Relaxed structures: Sr2Au4ZnAl3

In Sr2Au4ZnAl3, one Au atom in 12 (site 1 of 3) was replaced by Ag or Pt. All runs used one cell of 30 atoms, in which the atoms and the lattice relaxed.

Sr2Au4ZnAl3 (C222), relaxed in r2SCAN:
{"group": "C222", "cell": {"a": 6.436, "b": 6.463, "c": 10.244}, "sites": [["Al", "2d", 0, 0, 0.5], ["Al", "4k", 0.25, 0.25, 0.8774], ["Au", "2a", 0, 0, 0], ["Au", "2b", 0, 0.5, 0], ["Au", "4k", 0.25, 0.25, 0.628], ["Sr", "4k", 0.25, 0.25, 0.2508], ["Zn", "2c", 0, 0.5, 0.5]]}

Sr2Au4ZnAl3 (C222), relaxed in PBEsol:
{"group": "C222", "cell": {"a": 6.377, "b": 6.397, "c": 10.23}, "sites": [["Al", "2d", 0, 0, 0.5], ["Al", "4k", 0.25, 0.25, 0.8762], ["Au", "2a", 0, 0, 0], ["Au", "2b", 0, 0.5, 0], ["Au", "4k", 0.25, 0.25, 0.6284], ["Sr", "4k", 0.25, 0.25, 0.2512], ["Zn", "2c", 0, 0.5, 0.5]]}

Ag substituting for Au (site 1 of 3) in Sr2Au4ZnAl3 (C222), 1 in 12, relaxed in r2SCAN:
{"group": "C222", "cell": {"a": 6.44, "b": 19.367, "c": 10.266}, "sites": [["Ag", "2a", 0, 0, 0], ["Al", "2d", 0, 0, 0.5], ["Al", "4h", 0, 0.3345, 0.5], ["Al", "4k", 0.25, 0.25, 0.1251], ["Al", "8l", 0.2394, 0.4144, 0.8772], ["Au", "2b", 0, 0.5, 0], ["Au", "4g", 0, 0.1636, 0], ["Au", "4g", 0, 0.3289, 0], ["Au", "4k", 0.25, 0.25, 0.3746], ["Au", "8l", 0.2496, 0.4171, 0.629], ["Sr", "4k", 0.25, 0.25, 0.7471], ["Sr", "8l", 0.248, 0.0834, 0.2506], ["Zn", "2c", 0, 0.5, 0.5], ["Zn", "4h", 0, 0.1656, 0.5]]}

Ag substituting for Au (site 1 of 3) in Sr2Au4ZnAl3 (C222), 1 in 12, relaxed in PBEsol:
{"group": "C222", "cell": {"a": 6.375, "b": 19.165, "c": 10.259}, "sites": [["Ag", "2a", 0, 0, 0], ["Al", "2d", 0, 0, 0.5], ["Al", "4h", 0, 0.3342, 0.5], ["Al", "4k", 0.25, 0.25, 0.1258], ["Al", "8l", 0.2417, 0.4149, 0.8759], ["Au", "2b", 0, 0.5, 0], ["Au", "4g", 0, 0.1643, 0], ["Au", "4g", 0, 0.3298, 0], ["Au", "4k", 0.25, 0.25, 0.3734], ["Au", "8l", 0.2498, 0.417, 0.6293], ["Sr", "4k", 0.25, 0.25, 0.747], ["Sr", "8l", 0.2485, 0.0835, 0.2512], ["Zn", "2c", 0, 0.5, 0.5], ["Zn", "4h", 0, 0.1659, 0.5]]}

Pt substituting for Au (site 1 of 3) in Sr2Au4ZnAl3 (C222), 1 in 12, relaxed in r2SCAN:
{"group": "C222", "cell": {"a": 6.405, "b": 19.416, "c": 10.209}, "sites": [["Al", "2d", 0, 0, 0.5], ["Al", "4h", 0, 0.3274, 0.5], ["Al", "4k", 0.25, 0.25, 0.106], ["Al", "8l", 0.2414, 0.0768, 0.8731], ["Au", "2b", 0, 0.5, 0], ["Au", "4g", 0, 0.1595, 0], ["Au", "4g", 0, 0.3418, 0], ["Au", "4k", 0.25, 0.25, 0.3567], ["Au", "8l", 0.2485, 0.086, 0.6226], ["Pt", "2a", 0, 0, 0], ["Sr", "4k", 0.25, 0.25, 0.7578], ["Sr", "8l", 0.2474, 0.4152, 0.2542], ["Zn", "2c", 0, 0.5, 0.5], ["Zn", "4h", 0, 0.173, 0.5]]}

Pt substituting for Au (site 1 of 3) in Sr2Au4ZnAl3 (C222), 1 in 12, relaxed in PBEsol:
{"group": "C222", "cell": {"a": 6.32, "b": 19.264, "c": 10.204}, "sites": [["Al", "2d", 0, 0, 0.5], ["Al", "4h", 0, 0.3257, 0.5], ["Al", "4k", 0.25, 0.25, 0.1025], ["Al", "8l", 0.242, 0.0759, 0.8691], ["Au", "2b", 0, 0.5, 0], ["Au", "4g", 0, 0.1574, 0], ["Au", "4g", 0, 0.3436, 0], ["Au", "4k", 0.25, 0.25, 0.352], ["Au", "8l", 0.2485, 0.087, 0.6208], ["Pt", "2a", 0, 0, 0], ["Sr", "4k", 0.25, 0.25, 0.7597], ["Sr", "8l", 0.2476, 0.4147, 0.2557], ["Zn", "2c", 0, 0.5, 0.5], ["Zn", "4h", 0, 0.1748, 0.5]]}
